Relaxed structures: Be3Zn3SeTe5

In Be3Zn3SeTe5, one Te atom in 15 (site 5 of 5) was replaced by Sb, I or Bi. All runs used one cell of 36 atoms, in which the atoms and the lattice relaxed.

Be3Zn3SeTe5 (P3m1), relaxed in BEEF-vdW (VASP):
{"group": "P3m1", "cell": {"a": 4.144, "c": 20.595}, "sites": [["Be", "1a", 0, 0, 0.5012], ["Be", "1a", 0, 0, 0.8207], ["Be", "1b", "1/3", "2/3", 0.3422], ["Se", "1a", 0, 0, 0.7111], ["Te", "1a", 0, 0, 0.0415], ["Te", "1a", 0, 0, 0.3809], ["Te", "1b", "1/3", "2/3", 0.2226], ["Te", "1b", "1/3", "2/3", 0.5396], ["Te", "1b", "1/3", "2/3", 0.8599], ["Zn", "1a", 0, 0, 0.1707], ["Zn", "1b", "1/3", "2/3", 0.67], ["Zn", "1b", "1/3", "2/3", 0.9897]]}

Sb substituting for Te (site 5 of 5) in Be3Zn3SeTe5 (P3m1), 1 in 15, relaxed in r2SCAN (VASP):
{"group": "P31m", "cell": {"a": 7.069, "c": 20.419}, "sites": [["Be", "1a", 0, 0, 0.1795], ["Be", "1a", 0, 0, 0.4982], ["Be", "2b", "1/3", "2/3", 0.18], ["Be", "2b", "1/3", "2/3", 0.498], ["Be", "3c", 0, 0.666, 0.6582], ["Sb", "1a", 0, 0, 0.9571], ["Se", "1a", 0, 0, 0.2893], ["Se", "2b", "1/3", "2/3", 0.2897], ["Te", "1a", 0, 0, 0.619], ["Te", "2b", "1/3", "2/3", 0.6187], ["Te", "2b", "1/3", "2/3", 0.9584], ["Te", "3c", 0, 0.6655, 0.1396], ["Te", "3c", 0, 0.6668, 0.4589], ["Te", "3c", 0, 0.6678, 0.7781], ["Zn", "1a", 0, 0, 0.8323], ["Zn", "2b", "1/3", "2/3", 0.8294], ["Zn", "3c", 0, 0.6669, 0.3294], ["Zn", "3c", 0, 0.6744, 0.0111]]}

Sb substituting for Te (site 5 of 5) in Be3Zn3SeTe5 (P3m1), 1 in 15, relaxed in PBEsol (VASP):
{"group": "P31m", "cell": {"a": 7.009, "c": 20.277}, "sites": [["Be", "1a", 0, 0, 0.1793], ["Be", "1a", 0, 0, 0.4983], ["Be", "2b", "1/3", "2/3", 0.1799], ["Be", "2b", "1/3", "2/3", 0.498], ["Be", "3c", 0, 0.666, 0.6577], ["Sb", "1a", 0, 0, 0.9568], ["Se", "1a", 0, 0, 0.2894], ["Se", "2b", "1/3", "2/3", 0.2899], ["Te", "1a", 0, 0, 0.6189], ["Te", "2b", "1/3", "2/3", 0.6186], ["Te", "2b", "1/3", "2/3", 0.9583], ["Te", "3c", 0, 0.6655, 0.14], ["Te", "3c", 0, 0.6669, 0.4593], ["Te", "3c", 0, 0.6678, 0.7775], ["Zn", "1a", 0, 0, 0.8319], ["Zn", "2b", "1/3", "2/3", 0.8296], ["Zn", "3c", 0, 0.667, 0.3298], ["Zn", "3c", 0, 0.6741, 0.0115]]}

Sb substituting for Te (site 5 of 5) in Be3Zn3SeTe5 (P3m1), 1 in 15, relaxed in BEEF-vdW (VASP):
{"group": "P31m", "cell": {"a": 7.145, "c": 20.71}, "sites": [["Be", "1a", 0, 0, 0.1799], ["Be", "1a", 0, 0, 0.4989], ["Be", "2b", "1/3", "2/3", 0.1805], ["Be", "2b", "1/3", "2/3", 0.4987], ["Be", "3c", 0, 0.666, 0.6571], ["Sb", "1a", 0, 0, 0.9567], ["Se", "1a", 0, 0, 0.289], ["Se", "2b", "1/3", "2/3", 0.2895], ["Te", "1a", 0, 0, 0.6185], ["Te", "2b", "1/3", "2/3", 0.6183], ["Te", "2b", "1/3", "2/3", 0.9577], ["Te", "3c", 0, 0.6654, 0.1409], ["Te", "3c", 0, 0.6668, 0.4602], ["Te", "3c", 0, 0.6682, 0.7759], ["Zn", "1a", 0, 0, 0.8315], ["Zn", "2b", "1/3", "2/3", 0.8283], ["Zn", "3c", 0, 0.6671, 0.3305], ["Zn", "3c", 0, 0.6745, 0.0119]]}

I substituting for Te (site 5 of 5) in Be3Zn3SeTe5 (P3m1), 1 in 15, spin-polarized, relaxed in r2SCAN (VASP):
{"group": "P31m", "cell": {"a": 7.102, "c": 20.519}, "sites": [["Be", "1a", 0, 0, 0.1815], ["Be", "1a", 0, 0, 0.4978], ["Be", "2b", "1/3", "2/3", 0.1826], ["Be", "2b", "1/3", "2/3", 0.4972], ["Be", "3c", 0, 0.6646, 0.6563], ["I", "1a", 0, 0, 0.9577], ["Se", "1a", 0, 0, 0.2898], ["Se", "2b", "1/3", "2/3", 0.2905], ["Te", "1a", 0, 0, 0.6187], ["Te", "2b", "1/3", "2/3", 0.6177], ["Te", "2b", "1/3", "2/3", 0.9579], ["Te", "3c", 0, 0.6612, 0.7765], ["Te", "3c", 0, 0.6661, 0.1422], ["Te", "3c", 0, 0.667, 0.4589], ["Zn", "1a", 0, 0, 0.8187], ["Zn", "2b", "1/3", "2/3", 0.8284], ["Zn", "3c", 0, 0.6481, 0.0157], ["Zn", "3c", 0, 0.667, 0.3295]]}

I substituting for Te (site 5 of 5) in Be3Zn3SeTe5 (P3m1), 1 in 15, spin-polarized, relaxed in PBEsol (VASP):
{"group": "P31m", "cell": {"a": 7.042, "c": 20.361}, "sites": [["Be", "1a", 0, 0, 0.1812], ["Be", "1a", 0, 0, 0.498], ["Be", "2b", "1/3", "2/3", 0.1822], ["Be", "2b", "1/3", "2/3", 0.4973], ["Be", "3c", 0, 0.6648, 0.6558], ["I", "1a", 0, 0, 0.9565], ["Se", "1a", 0, 0, 0.29], ["Se", "2b", "1/3", "2/3", 0.2906], ["Te", "1a", 0, 0, 0.6188], ["Te", "2b", "1/3", "2/3", 0.6177], ["Te", "2b", "1/3", "2/3", 0.9578], ["Te", "3c", 0, 0.6608, 0.7759], ["Te", "3c", 0, 0.6663, 0.1425], ["Te", "3c", 0, 0.667, 0.4594], ["Zn", "1a", 0, 0, 0.8188], ["Zn", "2b", "1/3", "2/3", 0.8286], ["Zn", "3c", 0, 0.6508, 0.0157], ["Zn", "3c", 0, 0.667, 0.33]]}

I substituting for Te (site 5 of 5) in Be3Zn3SeTe5 (P3m1), 1 in 15, spin-polarized, relaxed in BEEF-vdW (VASP):
{"group": "P31m", "cell": {"a": 7.177, "c": 20.858}, "sites": [["Be", "1a", 0, 0, 0.182], ["Be", "1a", 0, 0, 0.4988], ["Be", "2b", "1/3", "2/3", 0.1834], ["Be", "2b", "1/3", "2/3", 0.4981], ["Be", "3c", 0, 0.6644, 0.655], ["I", "1a", 0, 0, 0.9572], ["Se", "1a", 0, 0, 0.2894], ["Se", "2b", "1/3", "2/3", 0.2903], ["Te", "1a", 0, 0, 0.6181], ["Te", "2b", "1/3", "2/3", 0.617], ["Te", "2b", "1/3", "2/3", 0.9573], ["Te", "3c", 0, 0.6608, 0.7736], ["Te", "3c", 0, 0.6659, 0.1435], ["Te", "3c", 0, 0.6671, 0.4604], ["Zn", "1a", 0, 0, 0.8174], ["Zn", "2b", "1/3", "2/3", 0.8267], ["Zn", "3c", 0, 0.6463, 0.0167], ["Zn", "3c", 0, 0.6672, 0.3312]]}

Bi substituting for Te (site 5 of 5) in Be3Zn3SeTe5 (P3m1), 1 in 15, relaxed in r2SCAN (VASP):
{"group": "P31m", "cell": {"a": 7.078, "c": 20.468}, "sites": [["Be", "1a", 0, 0, 0.1798], ["Be", "1a", 0, 0, 0.4983], ["Be", "2b", "1/3", "2/3", 0.1811], ["Be", "2b", "1/3", "2/3", 0.4977], ["Be", "3c", 0, 0.6653, 0.6575], ["Bi", "1a", 0, 0, 0.9562], ["Se", "1a", 0, 0, 0.2895], ["Se", "2b", "1/3", "2/3", 0.2904], ["Te", "1a", 0, 0, 0.6188], ["Te", "2b", "1/3", "2/3", 0.6181], ["Te", "2b", "1/3", "2/3", 0.9583], ["Te", "3c", 0, 0.6648, 0.1407], ["Te", "3c", 0, 0.6658, 0.7772], ["Te", "3c", 0, 0.6671, 0.4588], ["Zn", "1a", 0, 0, 0.8283], ["Zn", "2b", "1/3", "2/3", 0.8289], ["Zn", "3c", 0, 0.6673, 0.3296], ["Zn", "3c", 0, 0.6676, 0.0128]]}

Bi substituting for Te (site 5 of 5) in Be3Zn3SeTe5 (P3m1), 1 in 15, relaxed in PBEsol (VASP):
{"group": "P31m", "cell": {"a": 7.019, "c": 20.33}, "sites": [["Be", "1a", 0, 0, 0.1797], ["Be", "1a", 0, 0, 0.4984], ["Be", "2b", "1/3", "2/3", 0.181], ["Be", "2b", "1/3", "2/3", 0.4977], ["Be", "3c", 0, 0.6651, 0.6569], ["Bi", "1a", 0, 0, 0.9555], ["Se", "1a", 0, 0, 0.2896], ["Se", "2b", "1/3", "2/3", 0.2906], ["Te", "1a", 0, 0, 0.6188], ["Te", "2b", "1/3", "2/3", 0.6179], ["Te", "2b", "1/3", "2/3", 0.9582], ["Te", "3c", 0, 0.6648, 0.1411], ["Te", "3c", 0, 0.6651, 0.7765], ["Te", "3c", 0, 0.6672, 0.4593], ["Zn", "1a", 0, 0, 0.8273], ["Zn", "2b", "1/3", "2/3", 0.8292], ["Zn", "3c", 0, 0.6673, 0.3302], ["Zn", "3c", 0, 0.6678, 0.0131]]}

Bi substituting for Te (site 5 of 5) in Be3Zn3SeTe5 (P3m1), 1 in 15, relaxed in BEEF-vdW (VASP):
{"group": "P31m", "cell": {"a": 7.156, "c": 20.772}, "sites": [["Be", "1a", 0, 0, 0.1805], ["Be", "1a", 0, 0, 0.499], ["Be", "2b", "1/3", "2/3", 0.1818], ["Be", "2b", "1/3", "2/3", 0.4983], ["Be", "3c", 0, 0.6651, 0.6563], ["Bi", "1a", 0, 0, 0.9549], ["Se", "1a", 0, 0, 0.2893], ["Se", "2b", "1/3", "2/3", 0.2903], ["Te", "1a", 0, 0, 0.6183], ["Te", "2b", "1/3", "2/3", 0.6175], ["Te", "2b", "1/3", "2/3", 0.9577], ["Te", "3c", 0, 0.6647, 0.1422], ["Te", "3c", 0, 0.6651, 0.7748], ["Te", "3c", 0, 0.6671, 0.4602], ["Zn", "1a", 0, 0, 0.8261], ["Zn", "2b", "1/3", "2/3", 0.828], ["Zn", "3c", 0, 0.6674, 0.3309], ["Zn", "3c", 0, 0.6683, 0.0137]]}
